Relaxed structures: Bi2RuFeO6

In Bi2RuFeO6, every Fe atom was replaced by Al or Ti. Each began in the structure of Bi2RuFeO6, and the atoms and the lattice relaxed within its symmetry.

Bi2RuAlO6 (R3), held on the lattice of Bi2RuFeO6, spin-polarized, relaxed in PBEsol (VASP):
{"group": "R3", "cell": {"a": 5.618, "c": 13.29}, "sites": [["Al", "3a", 0, 0, 0.7187], ["Bi", "3a", 0, 0, 0.4892], ["Bi", "3a", 0, 0, 0.9899], ["O", "9b", 0.0013, 0.5704, 0.4568], ["O", "9b", 0.1078, 0.3637, 0.2898], ["Ru", "3a", 0, 0, 0.2161]]}
